Trigonal LiTbMn6O8 from first principles

The starting structure is that of NaYPd6O8 (Pm-3), with Y replaced by Tb, Pd replaced by Mn, and Na replaced by Li.

Method
VASP relaxed the atoms and the lattice in PBE+U, with PBE PAW potentials (Li_sv, O, Mn_pv, Tb_3), a 520 eV cutoff, Gaussian smearing of 0.05 eV, U = 3.9 eV on Mn d and 4×4×4 k-points along the computed cell's own vectors. r2SCAN was run once at that geometry, with no U, from the same starting spins. The spins are collinear and spin–orbit coupling is left out, so no moment has an orbital part. An atom's moment is the part within a sphere round it, so the atoms' moments needn't add up to the cell's. In a test, such moments on V to Ni lay typically 0.2 to 0.4 μB from measured ordered moments. In a test, a search of spin orders like the one below ended with antiparallel spins for three in four known antiferromagnets, and with parallel ones for seven in eight ferromagnets.

Computing times, on virtual CPUs of a shared Intel Xeon server
Method | k-points | Work | Runs | Total CPU time
PBE+U (VASP) | 4×4×4 | 1 cell of 16 atoms, relaxed | 38 | 3.3 h
r2SCAN (VASP) | 4×4×4 | 1 cell of 16 atoms, fixed geometry | 1 | 16 min
A total includes any relaxation, mostly from another method's geometry, and further runs for band edges, spin states, other properties or references, whose cells and meshes can differ.

The 4f electrons of Tb are frozen in the core, as in Tb³⁺, so no computed moment includes theirs. By Hund's rules the free ion has 9 μB, from spin and orbit together, and a crystal's field can lower that. The PBE+U formation energy is against the pure elements, each relaxed by the same method but with no U on Mn. It includes the fitted corrections of Wang et al. (2021) that the Materials Project uses: −0.687 eV for each O and −1.668 eV for each Mn. In a test on known compounds, such values lay typically 0.05 eV per atom from measured enthalpies, and over 0.18 in one case of ten. It doesn't show whether the crystal is stable against other compounds.

Results
Net spin moment of the 16-atom cell, without the 4f electrons of Tb: PBE+U gives 0.00 μB, r2SCAN gives 0.00 μB
Formation energy: PBE+U gives −2.112 eV/atom
Volume: PBE+U gives 12.34 Å³ per atom

In PBE+U the state given has antiparallel spins that cancel, and a gap at the computed k-points. Its spins started with sizes of 5 μB on Mn. The crystal was first relaxed from a start with parallel spins, and two other patterns of signs were then tried at that geometry. The lower lay 135 meV per atom of Mn below the first state, so it was relaxed in its turn and is the one given. The first had parallel spins, with a net moment of 28.48 μB for this cell. An order that wasn't tried may lie lower. The relaxation kept the symmetry of the atoms and their starting spins. Any distortions of under 0.02 Å were then averaged out. The crystal started in the space group Pm-3 and ended in R3. That change may belong to this one state at 0 K, and need not be seen in a sample.

Structure
The crystal is trigonal (R3). Its 16-atom cell in POSCAR format:
LiTbMn6O8
1.0
5.8755 -0.5372 -0.5372
-0.5372 5.8755 -0.5372
-0.5372 -0.5372 5.8755
Li O Mn Tb
1 8 6 1
Direct
0.517 0.517 0.517
0.2976 0.2976 0.2976
0.7414 0.7414 0.7414
0.7316 0.6544 0.2114
0.6544 0.2114 0.7316
0.1781 0.2526 0.8059
0.2526 0.8059 0.1781
0.2114 0.7316 0.6544
0.8059 0.1781 0.2526
0.3078 0.0643 0.5404
0.7503 0.9517 0.4786
0.5404 0.3078 0.0643
0.4786 0.7503 0.9517
0.0643 0.5404 0.3078
0.9517 0.4786 0.7503
0.017 0.017 0.017

Spin moments in μB, without the 4f electrons of Tb, in the same order of atoms:
PBE+U: 0.00 0.04 −0.03 0.00 0.00 0.01 0.01 0.00 0.01 4.52 −4.53 4.52 −4.53 4.52 −4.53 0.01
r2SCAN: 0.00 0.09 −0.07 0.00 0.00 0.01 0.01 0.00 0.01 4.37 −4.39 4.37 −4.39 4.37 −4.39 0.00